Relaxed structures: Ta2Ni

In Ta2Ni, one Ni atom in 8 was replaced by Fe or Pt. All runs used one cell of 24 atoms, in which the atoms and the lattice relaxed.

Fe substituting for Ni in Ta2Ni (I4/mcm), 1 in 8, relaxed in r2SCAN (VASP):
{"group": "I422", "cell": {"a": 8.729, "c": 9.751}, "sites": [["Fe", "2a", 0, 0, 0], ["Ni", "2b", 0, 0, 0.5], ["Ni", "4c", 0, 0.5, 0], ["Ni", "4d", 0, 0.5, 0.25], ["Ni", "4e", 0, 0, 0.2518], ["Ta", "16k", 0.0903, 0.2478, 0.8751], ["Ta", "16k", 0.0906, 0.2501, 0.375]]}

Fe substituting for Ni in Ta2Ni (I4/mcm), 1 in 8, relaxed in PBEsol (Quantum ESPRESSO):
{"group": "I422", "cell": {"a": 8.679, "c": 9.674}, "sites": [["Fe", "2a", 0, 0, 0], ["Ni", "2b", 0, 0, 0.5], ["Ni", "4c", 0, 0.5, 0], ["Ni", "4d", 0, 0.5, 0.25], ["Ni", "4e", 0, 0, 0.2512], ["Ta", "16k", 0.0907, 0.2481, 0.8752], ["Ta", "16k", 0.0908, 0.2499, 0.3749]]}

Pt substituting for Ni in Ta2Ni (I4/mcm), 1 in 8, relaxed in r2SCAN (VASP):
{"group": "I422", "cell": {"a": 8.808, "c": 9.753}, "sites": [["Ni", "2b", 0, 0, 0.5], ["Ni", "4c", 0, 0.5, 0], ["Ni", "4d", 0, 0.5, 0.25], ["Ni", "4e", 0, 0, 0.2539], ["Pt", "2a", 0, 0, 0], ["Ta", "16k", 0.091, 0.2488, 0.3746], ["Ta", "16k", 0.0922, 0.256, 0.8721]]}

Pt substituting for Ni in Ta2Ni (I4/mcm), 1 in 8, relaxed in PBEsol (Quantum ESPRESSO):
{"group": "I422", "cell": {"a": 8.754, "c": 9.685}, "sites": [["Ni", "2b", 0, 0, 0.5], ["Ni", "4c", 0, 0.5, 0], ["Ni", "4d", 0, 0.5, 0.25], ["Ni", "4e", 0, 0, 0.2539], ["Pt", "2a", 0, 0, 0], ["Ta", "16k", 0.0912, 0.2489, 0.3747], ["Ta", "16k", 0.0926, 0.2559, 0.8721]]}
